Triclinic Co4Se4BrCl3 from first principles

This crystal was modelled from CoSeBr (C2/m) by replacing 75% of the Br by Cl in an ordered pattern.

Method
We optimised the atoms and lattice with plane-wave r2SCAN+rVV10 in our DFT code. We then ran the hybrid HSE06 (our DFT code) on the result. For comparison we relaxed it with rVV10 (our DFT code).

Computing times, on virtual CPUs of a shared AMD EPYC server
Method | k-points | One run
r2SCAN+rVV10 (our DFT code) | 4×4×4 | 2.4 min on 1 CPU
rVV10 (our DFT code) | 4×4×4 | 1.8 min on 1 CPU
SCAN+rVV10 (VASP) | 4×4×4 | not given
HSE06 (our DFT code) | 3×3×2 | 1.8 min on 1 CPU
One run is the wall time to compute the 12-atom cell from scratch, at fixed geometry with those k-points, plus any analysis of its bands, orbitals and charges, which differs between methods.

The properties listed below are for a state with no moment on Co. The formation energy's elemental references include the Br2 molecule.

Structure
The crystal is triclinic (P1). Its primitive cell in extended XYZ format, in Å:
12
Lattice="6.3613 1.6861 -0.1401 3.8426 -1.6768 5.3459 -0.005 -6.726 -0.0021" pbc="T T T"
Co 2.53 -6.71 1.275
Co 2.539 -3.374 1.279
Co 7.645 -3.357 3.911
Co 7.633 -6.718 3.92
Se 4.468 0.006 0.011
Se 4.468 -3.366 0.01
Se 5.714 -3.359 5.195
Se 5.68 -6.714 5.173
Cl 6.906 -5.038 2.416
Cl 6.923 -1.672 2.414
Cl 3.268 -5.045 2.773
Br 3.416 -1.679 2.845

Properties
Property | r2SCAN+rVV10 | HSE06 | rVV10
Band gap (eV) | 1.06 | 2.09 | 0.49
Formation energy (eV/atom) | −0.624 | n/a | −0.539
Volume per atom (Å³) | 19.36 | n/a | 19.81
Bulk modulus (GPa) | 39 | n/a | 40
Harmonic-mean hole mass (m_e) | n/a | n/a | 1.83
Shear modulus (GPa) | 22 | n/a | 21

In r2SCAN+rVV10 the gap is nearly direct in this ordered cell; the valence edge is mainly Co d and Se p; the conduction edge is mainly Co d and Se p.

Stability
At 0 K, rVV10 finds no imaginary vibration at the zone centre.